Relaxed structures: MgZnO2

One point defect at a time was put into MgZnO2: O vacancy (site 8 of 8); Mg-on-Zn antisite (site 2 of 4). The perfect cell has 48 atoms. Its lattice was held, and the atoms relaxed.

A neutral O vacancy (site 8 of 8) in MgZnO2 (P3m1), 48-atom cell, relaxed in PBE (VASP):
{"group": "P31m", "cell": {"a": 5.711, "c": 20.87}, "sites": [["Mg", "1a", 0, 0, 0.1269], ["Mg", "1a", 0, 0, 0.3742], ["Mg", "2b", "1/3", "2/3", 0.1223], ["Mg", "2b", "1/3", "2/3", 0.375], ["Mg", "3c", 0, 0.6648, 0.2492], ["Mg", "3c", 0, 0.6696, 0.7551], ["O", "1a", 0, 0, 0.2221], ["O", "1a", 0, 0, 0.471], ["O", "1a", 0, 0, 0.7261], ["O", "2b", "1/3", "2/3", 0.2191], ["O", "2b", "1/3", "2/3", 0.4713], ["O", "2b", "1/3", "2/3", 0.7281], ["O", "2b", "1/3", "2/3", 0.9769], ["O", "3c", 0, 0.6656, 0.3454], ["O", "3c", 0, 0.6658, 0.5998], ["O", "3c", 0, 0.6718, 0.0969], ["O", "3c", 0, 0.6745, 0.8517], ["Zn", "1a", 0, 0, 0.6297], ["Zn", "1a", 0, 0, 0.8923], ["Zn", "2b", "1/3", "2/3", 0.6308], ["Zn", "2b", "1/3", "2/3", 0.88], ["Zn", "3c", 0, 0.6667, 0.5026], ["Zn", "3c", 0, 0.6968, 0.0004]]}

A neutral Mg-on-Zn antisite (site 2 of 4) in MgZnO2 (P3m1), 48-atom cell, relaxed in PBE (VASP):
{"group": "P31m", "cell": {"a": 5.711, "c": 20.87}, "sites": [["Mg", "1a", 0, 0, 0.2521], ["Mg", "1a", 0, 0, 0.5024], ["Mg", "1a", 0, 0, 0.7516], ["Mg", "2b", "1/3", "2/3", 0.2516], ["Mg", "2b", "1/3", "2/3", 0.7516], ["Mg", "3c", 0, 0.3331, 0.1278], ["Mg", "3c", 0, 0.3345, 0.3758], ["O", "1a", 0, 0, 0.1012], ["O", "1a", 0, 0, 0.348], ["O", "1a", 0, 0, 0.5979], ["O", "1a", 0, 0, 0.8477], ["O", "2b", "1/3", "2/3", 0.1013], ["O", "2b", "1/3", "2/3", 0.3472], ["O", "2b", "1/3", "2/3", 0.5984], ["O", "2b", "1/3", "2/3", 0.8477], ["O", "3c", 0, 0.3301, 0.4717], ["O", "3c", 0, 0.333, 0.2236], ["O", "3c", 0, 0.3333, 0.7247], ["O", "3c", 0, 0.3334, 0.975], ["Zn", "1a", 0, 0, 0.0046], ["Zn", "2b", "1/3", "2/3", 0.0047], ["Zn", "2b", "1/3", "2/3", 0.5012], ["Zn", "3c", 0, 0.3327, 0.6282], ["Zn", "3c", 0, 0.3334, 0.8781]]}
